Computed properties of Sn4Ge5C (R3m)

The starting structure is that of Ge (Fd-3m), with 2/5 of the Ge replaced by Sn and 1/10 of the Ge replaced by C in one ordered arrangement.

Structure relaxed by PBEsol in the program VASP. Relaxed separately: the machine-learned potential PET-MAD-S 1.6.

Computing times, on virtual CPUs of a shared server
Method | k-points | One run
PBEsol (VASP) | 9×9×9 | 3.3 min on 8 CPUs
r2SCAN (VASP) | 9×9×9 | 6.6 min on 4 CPUs
PET-MAD-S 1.6 | n/a | under 1 s on 1 CPU
One run is the wall time to compute the 10-atom cell from scratch, at fixed geometry with those k-points, plus any analysis of its bands, orbitals and charges, which differs between methods.

A machine-learned potential finds that this structure, once disturbed, distorts and gains at least 92 meV per atom. The density of states is a broadened average over interpolated bands, and can be 20% or more from the value at the Fermi level itself. The formation energy's elemental references include diamond-cubic C.

The crystal is trigonal (R3m). Its primitive cell in POSCAR format:
Sn4Ge5C
1.0
4.1383 0 0
-2.0692 -3.5839 0
0 2.3893 -17.0732
C Ge Sn
1 5 4
Direct
0.8002 0.6005 0.4007
0.0046 0.0091 0.0137
0.6003 0.2007 0.801
0.8386 0.6772 0.5158
0.4573 0.9146 0.3719
0.0521 0.1042 0.1563
0.6516 0.3032 0.9549
0.2475 0.4949 0.7424
0.1926 0.3851 0.5777
0.4052 0.8105 0.2157

Formation energy (eV/atom): PBEsol gives 0.401, PET-MAD-S 1.6 gives 0.412
Volume per atom (Å³): PBEsol gives 25.32, PET-MAD-S 1.6 gives 25.66
Bulk modulus (GPa): PET-MAD-S 1.6 gives 55
Density of states at E_F (states/eV per atom): PBEsol gives 0.20

It has no band gap in PBEsol.

At 0 K, PET-MAD-S 1.6 finds it unstable, with imaginary vibration in a supercell of 40 atoms (down to 112i cm⁻¹). In PBEsol it is unstable against its elements.